Relaxed structures: AuF2

Superlattices of AuF2 and AgF2 were built with (001) interfaces. Each has n planes of Au and then n of Ag, and n was varied. Each stands free: its atoms and lattice relaxed, so the two kinds of layer share one in-plane lattice. The two pure crystals are given unstrained, in the same structure.

AuF2 (Immm), relaxed in r2SCAN+D3(BJ) (VASP) (doubtful):
{"group": "Immm", "cell": {"a": 3.448, "b": 4.81, "c": 5.671}, "sites": [["Au", "2a", 0, 0, 0], ["F", "4j", 0, 0.5, 0.285]]}

AuF2 (Immm), relaxed in rev-vdW-DF2 (VASP):
{"group": "Immm", "cell": {"a": 3.46, "b": 4.99, "c": 5.669}, "sites": [["Au", "2a", 0, 0, 0], ["F", "4j", 0, 0.5, 0.2828]]}

AuF2 (Immm), relaxed in LDA (SIESTA):
{"group": "Immm", "cell": {"a": 3.424, "b": 4.616, "c": 5.489}, "sites": [["Au", "2a", 0, 0, 0], ["F", "4j", 0, 0.5, 0.2778]]}

AgAuF4 (Pmmm), 1 + 1 superlattice, unstable to distortion according to a learned potential, relaxed in rev-vdW-DF2 (VASP):
{"group": "Pmmm", "cell": {"a": 3.437, "b": 4.758, "c": 5.625}, "sites": [["Ag", "1a", 0, 0, 0], ["Au", "1h", 0.5, 0.5, 0.5], ["F", "2r", 0, 0.5, 0.279], ["F", "2s", 0.5, 0, 0.2238]]}

AgAuF4 (Pmmm), 1 + 1 superlattice, unstable to distortion according to a learned potential, relaxed in LDA (SIESTA):
{"group": "Pmmm", "cell": {"a": 3.411, "b": 4.439, "c": 5.419}, "sites": [["Ag", "1a", 0, 0, 0], ["Au", "1h", 0.5, 0.5, 0.5], ["F", "2r", 0, 0.5, 0.2722], ["F", "2s", 0.5, 0, 0.2295]]}

AgAuF4 (Pmmn), 2 + 2 superlattice, unstable to distortion according to a learned potential, relaxed in rev-vdW-DF2 (VASP):
{"group": "Pmmn", "origin": 2, "cell": {"a": 3.439, "b": 4.702, "c": 11.378}, "sites": [["Ag", "2a", 0.25, 0.25, 0.3873], ["Au", "2a", 0.25, 0.25, 0.8651], ["F", "2b", 0.25, 0.75, 0.0267], ["F", "2b", 0.25, 0.75, 0.242], ["F", "2b", 0.25, 0.75, 0.5002], ["F", "2b", 0.25, 0.75, 0.7249]]}

AgAuF4 (Pmmn), 2 + 2 superlattice, unstable to distortion according to a learned potential, relaxed in LDA (SIESTA):
{"group": "Pmmn", "origin": 2, "cell": {"a": 3.408, "b": 4.417, "c": 10.941}, "sites": [["Ag", "2a", 0.25, 0.25, 0.3847], ["Au", "2a", 0.25, 0.25, 0.8668], ["F", "2b", 0.25, 0.75, 0.0215], ["F", "2b", 0.25, 0.75, 0.244], ["F", "2b", 0.25, 0.75, 0.4998], ["F", "2b", 0.25, 0.75, 0.7304]]}

AgF2 (Immm), relaxed in rev-vdW-DF2 (VASP):
{"group": "Immm", "cell": {"a": 3.418, "b": 4.579, "c": 5.502}, "sites": [["Ag", "2a", 0, 0, 0], ["F", "4j", 0, 0.5, 0.2696]]}

AgF2 (Immm), relaxed in LDA (SIESTA):
{"group": "Immm", "cell": {"a": 3.406, "b": 4.279, "c": 5.331}, "sites": [["Ag", "2a", 0, 0, 0], ["F", "4j", 0, 0.5, 0.2652]]}
